Relaxed structures: CoCuAl2

In CoCuAl2, one Cu atom in 9 (next to 6 Al and 4 Co) was replaced by Li, Ni or Au. All runs used one cell of 36 atoms, in which the atoms and the lattice relaxed.

CoCuAl2 (Cmmm), relaxed in r2SCAN:
{"group": "Cmmm", "cell": {"a": 4.977, "b": 8.488, "c": 8.036}, "sites": [["Al", "2a", 0, 0, 0], ["Al", "2d", 0, 0, 0.5], ["Al", "8n", 0, 0.3316, 0.2551], ["Co", "2b", 0, 0.5, 0], ["Co", "4f", 0.25, 0.25, 0.5], ["Cu", "2c", 0, 0.5, 0.5], ["Cu", "4e", 0.25, 0.25, 0]]}

Li substituting for Cu (next to 6 Al and 4 Co) in CoCuAl2 (Cmmm), 1 in 9, relaxed in LDA:
{"group": "Cmmm", "cell": {"a": 8.387, "b": 14.763, "c": 7.942}, "sites": [["Al", "2a", 0, 0, 0], ["Al", "2d", 0, 0, 0.5], ["Al", "4i", 0, 0.3334, 0], ["Al", "4j", 0, 0.3331, 0.5], ["Al", "8o", 0.17, 0.5, 0.2541], ["Al", "16r", 0.1687, 0.1669, 0.255], ["Co", "2b", 0, 0.5, 0], ["Co", "4f", 0.25, 0.25, 0.5], ["Co", "4i", 0, 0.1667, 0], ["Co", "8q", 0.2499, 0.4175, 0.5], ["Cu", "4e", 0.25, 0.25, 0], ["Cu", "4j", 0, 0.167, 0.5], ["Cu", "8p", 0.2494, 0.0835, 0], ["Li", "2c", 0, 0.5, 0.5]]}

Ni substituting for Cu (next to 6 Al and 4 Co) in CoCuAl2 (Cmmm), 1 in 9, relaxed in LDA:
{"group": "Cmmm", "cell": {"a": 8.419, "b": 14.695, "c": 7.919}, "sites": [["Al", "2a", 0, 0, 0], ["Al", "2d", 0, 0, 0.5], ["Al", "4i", 0, 0.3331, 0], ["Al", "4j", 0, 0.3364, 0.5], ["Al", "8o", 0.1637, 0.5, 0.2577], ["Al", "16r", 0.1674, 0.1664, 0.2546], ["Co", "2b", 0, 0.5, 0], ["Co", "4f", 0.25, 0.25, 0.5], ["Co", "4i", 0, 0.1663, 0], ["Co", "8q", 0.2487, 0.0834, 0.5], ["Cu", "4e", 0.25, 0.25, 0], ["Cu", "4j", 0, 0.1679, 0.5], ["Cu", "8p", 0.2493, 0.417, 0], ["Ni", "2c", 0, 0.5, 0.5]]}

Au substituting for Cu (next to 6 Al and 4 Co) in CoCuAl2 (Cmmm), 1 in 9, relaxed in LDA:
{"group": "Cmmm", "cell": {"a": 8.451, "b": 14.851, "c": 7.96}, "sites": [["Al", "2a", 0, 0, 0], ["Al", "2d", 0, 0, 0.5], ["Al", "4i", 0, 0.3335, 0], ["Al", "4j", 0, 0.3293, 0.5], ["Al", "8o", 0.1814, 0.5, 0.2519], ["Al", "16r", 0.1666, 0.168, 0.2539], ["Au", "2c", 0, 0.5, 0.5], ["Co", "2b", 0, 0.5, 0], ["Co", "4f", 0.25, 0.25, 0.5], ["Co", "4i", 0, 0.1675, 0], ["Co", "8q", 0.2433, 0.0855, 0.5], ["Cu", "4e", 0.25, 0.25, 0], ["Cu", "4j", 0, 0.1672, 0.5], ["Cu", "8p", 0.2498, 0.084, 0]]}

Au substituting for Cu (next to 6 Al and 4 Co) in CoCuAl2 (Cmmm), 1 in 9, relaxed in r2SCAN:
{"group": "Cmmm", "cell": {"a": 8.554, "b": 15.028, "c": 8.054}, "sites": [["Al", "2a", 0, 0, 0], ["Al", "2d", 0, 0, 0.5], ["Al", "4i", 0, 0.3334, 0], ["Al", "4j", 0, 0.3295, 0.5], ["Al", "8o", 0.1823, 0.5, 0.2532], ["Al", "16r", 0.1665, 0.168, 0.2541], ["Au", "2c", 0, 0.5, 0.5], ["Co", "2b", 0, 0.5, 0], ["Co", "4f", 0.25, 0.25, 0.5], ["Co", "4i", 0, 0.1675, 0], ["Co", "8q", 0.2434, 0.0857, 0.5], ["Cu", "4e", 0.25, 0.25, 0], ["Cu", "4j", 0, 0.1673, 0.5], ["Cu", "8p", 0.25, 0.4161, 0]]}
